Relaxed structures: MgZnO2

Hydrostatic pressure was applied to MgZnO2. The atoms and the lattice relaxed at each pressure.

MgZnO2 (P-4m2), at 5 GPa, relaxed in r2SCAN (VASP):
{"group": "P-4m2", "cell": {"a": 3.206, "c": 4.445}, "sites": [["Mg", "1a", 0, 0, 0], ["O", "2g", 0, 0.5, 0.2454], ["Zn", "1c", 0.5, 0.5, 0.5]]}

MgZnO2 (P-4m2), at 10 GPa, relaxed in r2SCAN (VASP):
{"group": "P-4m2", "cell": {"a": 3.183, "c": 4.381}, "sites": [["Mg", "1a", 0, 0, 0], ["O", "2g", 0, 0.5, 0.2451], ["Zn", "1c", 0.5, 0.5, 0.5]]}

MgZnO2 (P-4m2), at 15 GPa, relaxed in r2SCAN (VASP):
{"group": "P-4m2", "cell": {"a": 3.466, "c": 3.402}, "sites": [["Mg", "1a", 0, 0, 0], ["O", "2g", 0, 0.5, 0.2444], ["Zn", "1c", 0.5, 0.5, 0.5]]}

MgZnO2 (P-4m2), at 20 GPa, relaxed in r2SCAN (VASP):
{"group": "P-4m2", "cell": {"a": 3.495, "c": 3.209}, "sites": [["Mg", "1a", 0, 0, 0], ["O", "2g", 0, 0.5, 0.2445], ["Zn", "1c", 0.5, 0.5, 0.5]]}

MgZnO2 (P-4m2), at 20 GPa, relaxed in PBEsol (Quantum ESPRESSO):
{"group": "P-4m2", "cell": {"a": 3.506, "c": 3.159}, "sites": [["Mg", "1a", 0, 0, 0], ["O", "2g", 0, 0.5, 0.2468], ["Zn", "1c", 0.5, 0.5, 0.5]]}
